Relaxed structures: Al2O3

In Al2O3, a fraction x of the Al atoms was replaced by Ga. Every composition used one cell of 10 atoms with 4 of these sites, and the atoms and the lattice relaxed.

AlGaO3 (R-3), relaxed in PBE (VASP):
{"group": "R-3", "cell": {"a": 4.965, "c": 14.211}, "sites": [["Al", "6c", 0, 0, 0.3111], ["Ga", "3a", 0, 0, 0], ["Ga", "3b", 0, 0, 0.5], ["O", "18f", 0.0018, 0.3068, 0.4056]]}

AlGa3O6 (R3), relaxed in PBE (VASP):
{"group": "R3", "cell": {"a": 5.035, "c": 14.145}, "sites": [["Al", "3a", 0, 0, 0.31], ["Ga", "3a", 0, 0, 0.504], ["Ga", "3a", 0, 0, 0.7005], ["Ga", "3a", 0, 0, 0.9945], ["O", "9b", 0.0208, 0.3518, 0.258], ["O", "9b", 0.0424, 0.6815, 0.0723]]}

Ga2O3 (R-3), relaxed in PBE (VASP):
{"group": "R-3", "cell": {"a": 5.102, "c": 14.107}, "sites": [["Ga", "3a", 0, 0, 0], ["Ga", "3b", 0, 0, 0.5], ["Ga", "6c", 0, 0, 0.2999], ["O", "18f", 0.0141, 0.3129, 0.5915]]}
